Relaxed structures: Si6C5Ge

In Si6C5Ge, one C atom in 20 (site 3 of 3) was replaced by B or P. All runs used one cell of 48 atoms, in which the atoms and the lattice relaxed.

Si6C5Ge (C222), relaxed in r2SCAN:
{"group": "C222", "cell": {"a": 4.563, "b": 13.6, "c": 4.561}, "sites": [["C", "2b", 0, 0.5, 0], ["C", "4g", 0, 0.1746, 0], ["C", "4h", 0, 0.3287, 0.5], ["Ge", "2d", 0, 0, 0.5], ["Si", "4k", 0.25, 0.25, 0.2615], ["Si", "8l", 0.2237, 0.406, 0.7779]]}

Si6C5Ge (C222), relaxed in PBEsol:
{"group": "C222", "cell": {"a": 4.56, "b": 13.569, "c": 4.559}, "sites": [["C", "2b", 0, 0.5, 0], ["C", "4g", 0, 0.1749, 0], ["C", "4h", 0, 0.3288, 0.5], ["Ge", "2d", 0, 0, 0.5], ["Si", "4k", 0.25, 0.25, 0.2618], ["Si", "8l", 0.2226, 0.4055, 0.7793]]}

B substituting for C (site 3 of 3) in Si6C5Ge (C222), 1 in 20, relaxed in r2SCAN:
48
Lattice="2.2517 -6.8747 4.5385 2.2517 6.8747 4.5385 -9.1029 0 0.0481" pbc="T T T"
Si -3.302 -1.294 1.009
Si -1.254 1.288 1.026
Si -5.83 1.405 1.014
Si -7.88 -1.36 1.084
Ge -4.609 -0.008 2.244
C -6.844 -2.393 2.336
C -2.288 -2.342 2.28
Ge -0.001 -0.018 2.291
C -2.287 2.343 2.28
C -6.843 2.384 2.326
Si -3.421 -3.414 3.368
Si 1.108 -3.435 3.371
Si -5.714 3.449 3.399
Si -1.144 3.422 3.368
Si -3.335 1.301 3.535
Si 1.257 1.296 3.539
Si -5.83 -1.299 3.561
Si -1.286 -1.279 3.551
C -2.277 -4.449 4.544
C -2.271 4.442 4.547
C 2.229 -4.449 4.557
C -4.576 -2.391 4.575
C -0.024 -2.385 4.55
C -6.813 -0.008 4.595
C -2.338 -0.008 4.554
C -4.576 2.397 4.575
C -0.024 2.376 4.55
C 2.223 4.442 4.554
B -4.576 6.814 4.575
C -0.024 6.872 4.55
Si 1.238 -1.279 5.55
Si -3.321 -1.299 5.588
Si -5.816 1.301 5.614
Si -1.305 1.296 5.562
Si -1.157 -3.435 5.73
Si -3.437 3.449 5.75
Si 1.096 3.422 5.733
Si -5.73 -3.414 5.782
C -2.307 -2.393 6.813
C 2.24 -2.342 6.821
Ge -0.047 -0.018 6.81
C 2.238 2.343 6.821
C -2.308 2.384 6.823
Ge -4.542 -0.008 6.905
Si -1.271 -1.36 8.065
Si 3.254 -1.294 8.092
Si 1.206 1.288 8.075
Si -3.321 1.405 8.135

B substituting for C (site 3 of 3) in Si6C5Ge (C222), 1 in 20, relaxed in PBEsol:
48
Lattice="2.2391 -6.8744 4.5269 2.2391 6.8744 4.5269 -9.0795 0 0.0617" pbc="T T T"
Si -3.29 -1.3 1.001
Si -1.256 1.293 1.02
Si -5.833 1.432 1.002
Si -7.858 -1.373 1.091
Ge -4.621 -0.012 2.227
C -6.83 -2.397 2.344
C -2.284 -2.338 2.276
Ge 0.003 -0.018 2.292
C -2.284 2.338 2.277
C -6.831 2.385 2.334
Si -3.415 -3.408 3.364
Si 1.098 -3.435 3.366
Si -1.145 3.419 3.363
Si -5.704 3.45 3.404
Si -3.335 1.309 3.532
Si 1.262 1.304 3.546
Si -5.826 -1.306 3.572
Si -1.294 -1.282 3.554
C -2.277 -4.447 4.534
C -0.031 -2.385 4.542
C -2.351 -0.01 4.54
C -0.031 2.372 4.542
C -2.271 4.436 4.54
C 2.209 4.436 4.544
C -0.031 6.872 4.542
C 2.215 -4.447 4.55
C -4.571 -2.392 4.573
C -6.791 -0.01 4.606
C -4.571 2.395 4.573
B -4.571 6.804 4.573
Si 1.233 -1.282 5.531
Si -1.323 1.304 5.539
Si -3.315 -1.306 5.574
Si -5.806 1.309 5.614
Si -1.159 -3.435 5.718
Si 1.083 3.419 5.722
Si -3.437 3.45 5.742
Si -5.726 -3.408 5.782
C -2.311 -2.397 6.802
C 2.223 -2.338 6.809
Ge -0.065 -0.018 6.793
C 2.222 2.338 6.807
C -2.31 2.385 6.812
Ge -4.521 -0.012 6.919
Si -1.283 -1.373 8.056
Si 3.228 -1.3 8.084
Si 1.194 1.293 8.064
Si -3.308 1.432 8.144

P substituting for C (site 3 of 3) in Si6C5Ge (C222), 1 in 20, relaxed in r2SCAN:
48
Lattice="2.2896 -6.8991 4.5791 2.2896 6.8991 4.5791 -9.1582 0 0" pbc="T T T"
P -6.869 0 0
Si -3.3 -1.303 0.998
Si -1.277 1.293 1.006
Si -5.708 1.495 1.146
Si -8.034 -1.484 1.157
C -6.872 -2.413 2.322
C -2.292 -2.359 2.285
Ge -4.559 -0.016 2.298
Ge -0.021 0.018 2.311
C -6.871 2.415 2.324
C -2.281 2.356 2.282
Si -3.432 -3.424 3.385
Si 1.11 -3.449 3.417
Si -1.112 3.414 3.382
Si -5.724 3.459 3.42
Si -5.856 -1.3 3.564
Si -1.287 -1.286 3.581
Si -3.298 1.292 3.575
Si 1.284 1.294 3.569
C -2.251 -4.457 4.563
C 2.251 -4.457 4.595
C -4.579 -2.391 4.579
C 0 -2.371 4.579
C -6.861 0 4.557
C -2.298 0 4.601
C -4.579 2.397 4.579
C 0 2.367 4.579
C -2.246 4.456 4.562
C 2.246 4.456 4.596
C 0 6.897 4.579
Si -3.303 -1.3 5.594
Si 1.287 -1.286 5.577
Si -5.86 1.292 5.583
Si -1.284 1.294 5.589
Si -1.11 -3.449 5.741
Si -3.434 3.459 5.738
Si -5.726 -3.424 5.773
Si 1.112 3.414 5.776
C -2.286 -2.413 6.836
Ge 0.021 0.018 6.847
C -2.287 2.415 6.834
C 2.292 -2.359 6.873
Ge -4.599 -0.016 6.86
C 2.281 2.356 6.876
Si -1.124 -1.484 8.001
Si -3.451 1.495 8.012
Si 3.3 -1.303 8.16
Si 1.277 1.293 8.152

P substituting for C (site 3 of 3) in Si6C5Ge (C222), 1 in 20, relaxed in PBEsol:
48
Lattice="2.2873 -6.888 4.5738 2.2873 6.888 4.5738 -9.1493 0 0.0001" pbc="T T T"
P -6.862 0 0
C -2.287 -0.001 0
Si -3.292 -1.306 0.991
Si -1.28 1.295 1
Si -5.703 1.504 1.142
Si -8.025 -1.492 1.155
C -6.862 -2.412 2.322
C -2.288 -2.352 2.282
Ge -4.557 -0.019 2.292
Ge -0.019 0.02 2.308
C -6.868 2.412 2.323
C -2.28 2.35 2.28
Si -3.428 -3.418 3.379
Si 1.107 -3.443 3.413
Si -1.11 3.406 3.376
Si -5.719 3.454 3.415
Si -5.854 -1.305 3.565
Si -1.29 -1.287 3.58
Si -3.294 1.294 3.575
Si 1.288 1.298 3.571
C -2.246 -4.443 4.552
C 2.246 -4.443 4.595
C -4.575 -2.391 4.574
C 0 -2.367 4.574
C -6.852 0 4.552
C -2.297 0 4.596
C -4.575 2.396 4.574
C 0 2.364 4.574
C -2.24 4.442 4.559
C 2.24 4.442 4.589
Si -3.296 -1.305 5.583
Si 1.29 -1.287 5.567
Si -5.856 1.294 5.573
Si -1.288 1.298 5.577
Si -1.107 -3.443 5.735
Si -3.43 3.454 5.732
Si -5.722 -3.418 5.769
Si 1.11 3.406 5.772
C -2.288 -2.412 6.825
Ge 0.019 0.02 6.84
C -2.281 2.412 6.825
C 2.288 -2.352 6.866
Ge -4.592 -0.019 6.855
C 2.28 2.35 6.867
Si -1.124 -1.492 7.992
Si -3.446 1.504 8.006
Si 1.28 1.295 8.147
Si 3.292 -1.306 8.156
